Monoclinic Ni4MgSb from first principles

This crystal was derived from Ni4ZnSb (C2/m) by replacing Zn by Mg.

Our DFT code relaxed the cell in r2SCAN, with our DFT code's soft PAW datasets, plane waves to 500 eV, Gaussian smearing of 0.1 eV. That geometry also served for RPA@r2SCAN (VASP). A copy was also relaxed with the hybrid HSE06 (our DFT code) and PBEsol (our DFT code).

Computing times, on virtual CPUs of a shared AMD EPYC server
Method | k-points | One run
r2SCAN (our DFT code) | 10×10×8 | 95 s on 1 CPU
PBEsol (our DFT code) | 10×10×8 | 62 s on 1 CPU
r2SCAN+rVV10 (our DFT code) | 10×10×8 | 50 s on 1 CPU
HSE06 (our DFT code) | 8×8×7 | 43 s on 6 CPUs
RPA@r2SCAN (VASP) | n/a | not given
PBEsol+DMFT (w2dynamics) | 10×8×10 | not given
One run is the wall time to compute the 6-atom cell from scratch, at fixed geometry with those k-points, plus any analysis of its bands, orbitals and charges, which differs between methods. The RPA's time for a cell covers about twenty starts of its program, on the primitive cell and several k-meshes, which count as one run. DMFT's k-points and times are for primitive cells, which can have fewer atoms, and one run covers its bands and all the iterations of its loop.

The properties listed below are for a state with no moment on Ni. The RPA's numerical error is about 5 meV per atom in a crystal with a clear gap and 15 in one without, or at times three times that, so it doesn't resolve smaller differences. Its formation energies count from magnetic elements whose own energies can be 0.1 to 0.2 eV per atom off. HSE06 tends to make a metal's bands too wide and its moments too large, so a GGA is often nearer to measurement. The density of states is a broadened average over interpolated bands, and can be 20% or more from the value at the Fermi level itself.

Property | Method and value
Formation energy (eV/atom) | r2SCAN gives −0.053, HSE06 gives −0.133, PBEsol gives −0.112, RPA@r2SCAN gives −0.120
Volume per atom (Å³) | r2SCAN gives 12.87, HSE06 gives 12.85, PBEsol gives 12.76
Bulk modulus (GPa) | PBEsol gives 156
Density of states at E_F (states/eV per atom) | r2SCAN gives 0.67, HSE06 gives 0.41, PBEsol gives 0.71
Shear modulus (GPa) | PBEsol gives 41
Debye temperature from elasticity (K) | PBEsol gives 319
Highest phonon at Γ (cm⁻¹) | r2SCAN gives 363, HSE06 gives 343, PBEsol gives 365

It has no band gap in r2SCAN, and the states at the Fermi level are mainly Ni d. It has none in HSE06 either. Dynamical mean-field theory (PBEsol+DMFT in w2dynamics; U = 8.5 eV and J = 0.93 eV on Ni d; a static U of 2 eV on Sb p) describes the paramagnet at 600 K. Such results depend on U and J, and some true Mott insulators stay metals. The paramagnet is a Fermi liquid. It has a mass enhancement of 1.5 and no large unscreened d moment.

At 0 K, r2SCAN finds it unstable, with imaginary vibration at the zone centre (down to 39i cm⁻¹). The machine-learned potential MACE-MPA-0 relaxes the crystal into a higher symmetry, or very nearly so.

Monoclinic, C2/m (No. 12), with a = 4.311 Å, b = 8.361 Å, c = 4.326 Å, β = 98.0°
Ni 4g (0, 0.328, 0), 4h (0, 0.171, 1/2)
Mg 2a (0, 0, 0)
Sb 2d (0, 1/2, 1/2)